Magnetic moments of CaNi8Si3 (C2/c)

The starting structure is that of GdNi8Si3 (C2/c), with Gd replaced by Ca.

Method
VASP relaxed the atoms and the lattice in PBE, with PBE PAW potentials (Si, Ca_pv, Ni_pv), a 520 eV cutoff, Gaussian smearing of 0.1 eV and 5×5×4 k-points along the computed cell's own vectors. The spins are collinear and spin–orbit coupling is left out, so no moment has an orbital part. An atom's moment is the part within a sphere round it, so the atoms' moments needn't add up to the cell's.

Computing times, on virtual CPUs of a shared Intel Xeon server
Method | k-points | Work | Runs | Total CPU time
PBE (VASP) | 5×5×4 | 1 cell of 24 atoms, relaxed | 2 | 3.7 h
A total includes any relaxation, mostly from another method's geometry, and further runs for band edges, spin states, other properties or references, whose cells and meshes can differ.

The PBE formation energy is against the pure elements, each relaxed by the same method, and has no fitted corrections. In a test on known compounds, such values lay typically 0.05 eV per atom from measured enthalpies, and over 0.18 in one case of ten. It doesn't show whether the crystal is stable against other compounds.

Structure
The crystal is monoclinic (C2/c). Its 24-atom cell in POSCAR format:
CaNi8Si3
1.0
3.1551 -6.8222 0.0044
3.1551 6.8222 0.0044
-2.9933 0 6.8595
Si Ca Ni
6 2 16
Direct
0.7223 0.8132 0.1744
0.1868 0.2777 0.3256
0.2777 0.1868 0.8256
0.8132 0.7223 0.6744
0.5 0 0.5
0 0.5 0
0.631 0.369 0.25
0.369 0.631 0.75
0.8055 0.1402 0.0796
0.8598 0.1945 0.4204
0.1945 0.8598 0.9204
0.1402 0.8055 0.5796
0.4325 0.8522 0.1701
0.1478 0.5675 0.3299
0.5675 0.1478 0.8299
0.8522 0.4325 0.6701
0.5603 0.7113 0.4301
0.2887 0.4397 0.0699
0.4397 0.2887 0.5699
0.7113 0.5603 0.9301
0.1217 0.8783 0.25
0.8783 0.1217 0.75
0 0 0.5
0 0 0

Spin moments in μB, in the same order of atoms:
PBE: 0.00 0.00 0.00 0.00 0.00 0.00 0.00 0.00 0.00 0.00 0.00 0.00 0.00 0.00 0.00 0.00 0.00 0.00 0.00 0.00 0.00 0.00 0.00 0.00

Results
Net spin moment of the 24-atom cell: PBE gives 0.00 μB
Formation energy: PBE gives −0.489 eV/atom
Volume: PBE gives 12.31 Å³ per atom

In PBE the state given has no atom with a moment of 0.1 μB or more, and no gap or one of under 0.1 eV. Its spins started with sizes of 1.5 μB on Ni. The crystal was relaxed from a start with parallel spins. No antiparallel start was tried, and one might keep its moments. The relaxation kept the symmetry of the atoms and their starting spins. Any distortions of under 0.02 Å were then averaged out.